Relaxed structures: Au4InSb

One point defect at a time was put into Au4InSb: In-on-Sb antisite; In-on-Au antisite (site 2 of 2); C interstitial. The perfect cell has 24 atoms. Its lattice was held, and the atoms relaxed.

Au4InSb (P2/c), relaxed in r2SCAN:
{"group": "P2/c", "cell": {"a": 7.026, "b": 6.648, "c": 5.621, "beta": 101.78}, "sites": [["Au", "4g", 0.1807, 0.0489, 0.4494], ["Au", "4g", 0.3089, 0.4693, 0.5554], ["In", "2e", 0, 0.3286, 0.75], ["Sb", "2f", 0.5, 0.1674, 0.25]]}

A neutral In-on-Sb antisite in Au4InSb (P2/c), 24-atom cell, relaxed in r2SCAN:
24
Lattice="5.8074 0 5.5773 -1.2179 6.6475 5.4876 -1.2179 -6.6475 5.4876" pbc="T T T"
Au 0.736 -0.329 2.485
In -0.907 4.462 4.107
In 2.599 1.08 4.161
Au 0.157 0.311 5.207
Au 0.892 -3.522 5.836
Au 4.462 -0.329 5.836
Au 0.901 3.09 5.805
In -1.522 -4.471 6.86
Sb 1.991 -1.089 6.891
In -1.522 2.204 6.86
Au 3.079 -3.558 8.004
Au -0.512 -0.293 7.954
Au 3.089 3.125 7.973
Au 0.286 -3.131 8.577
Au 3.883 0.336 8.589
Au 0.274 3.527 8.567
Sb 1.381 1.111 9.648
In 4.887 -2.185 9.702
Au 2.476 -3.131 10.719
Au -1.12 0.336 10.707
Au 2.489 3.527 10.73
Au 3.274 -0.293 11.343
Sb 0.772 -1.089 12.406
Au 2.606 0.311 14.09

A neutral In-on-Sb antisite in Au4InSb (P2/c), 24-atom cell, relaxed in PBEsol:
24
Lattice="5.838 0 5.4716 -1.2455 6.4922 5.4058 -1.2455 -6.4922 5.4058" pbc="T T T"
Au 0.716 -0.319 2.421
In 2.608 1.011 4.087
In -0.921 4.305 4.059
Au 0.13 0.292 5.111
Au 0.921 2.993 5.738
Au 0.907 -3.45 5.751
Au 4.499 -0.319 5.754
In -1.557 -4.304 6.757
Sb 1.99 -1.022 6.795
In -1.557 2.197 6.757
Au 3.049 -3.499 7.842
Au -0.559 -0.296 7.819
Au 3.063 3.042 7.83
Au 0.28 3.467 8.448
Au 0.292 -3.034 8.46
Au 3.907 0.341 8.463
In 4.891 -2.188 9.521
Sb 1.362 1.038 9.493
Au 2.432 -3.034 10.526
Au -1.182 0.341 10.523
Au 2.444 3.467 10.538
Au 3.283 -0.296 11.167
Sb 0.734 -1.022 12.191
Au 2.594 0.292 13.875

A neutral In-on-Au antisite (site 2 of 2) in Au4InSb (P2/c), 24-atom cell, relaxed in r2SCAN:
24
Lattice="5.8074 0 5.5773 -1.2179 6.6475 5.4876 -1.2179 -6.6475 5.4876" pbc="T T T"
Au 0.862 -0.177 2.426
Sb 2.687 1.157 4.181
Au 0.199 0.267 5.176
In 0.934 -3.789 5.842
Au 4.608 -0.267 5.813
Au 0.807 3.115 5.835
Sb 2.132 -1.058 6.902
Au -0.424 -0.338 7.878
Au 2.976 -3.593 8.036
Au 2.866 3.082 8.094
Au 0.187 -3.141 8.532
Au 3.988 0.299 8.568
Au 0.119 3.626 8.61
Sb 1.49 1.071 9.558
In 4.764 -2.17 9.674
In 4.825 4.41 9.662
Au -0.959 0.165 10.638
Au 2.365 -3.033 10.786
Au 2.418 3.624 10.829
Au 3.306 -0.261 11.309
Sb 0.871 -1.145 12.419
In 4.069 -4.381 12.505
In 4.243 2.209 12.451
Au 2.742 0.328 14.063

A neutral In-on-Au antisite (site 2 of 2) in Au4InSb (P2/c), 24-atom cell, relaxed in PBEsol:
24
Lattice="5.838 0 5.4716 -1.2455 6.4922 5.4058 -1.2455 -6.4922 5.4058" pbc="T T T"
Au 0.838 -0.145 2.381
Sb 2.702 1.081 4.127
Au 0.151 0.316 5.079
Au 4.663 -0.289 5.72
In 0.931 -3.79 5.798
Au 0.815 3.066 5.775
Sb 2.116 -0.981 6.758
Au -0.482 -0.376 7.718
Au 2.972 -3.493 7.887
Au 2.843 2.968 7.91
Au 0.19 -3.073 8.427
Au 3.994 0.296 8.413
Au 0.151 3.584 8.536
Sb 1.456 0.967 9.37
In 4.8 -2.153 9.543
In 4.81 4.223 9.477
Au -0.989 0.067 10.456
Au 2.306 -2.908 10.568
Au 2.353 3.54 10.611
Au 3.301 -0.229 11.127
In 4.055 -4.218 12.263
Sb 0.849 -1.047 12.268
In 4.25 2.234 12.263
Au 2.764 0.36 13.865
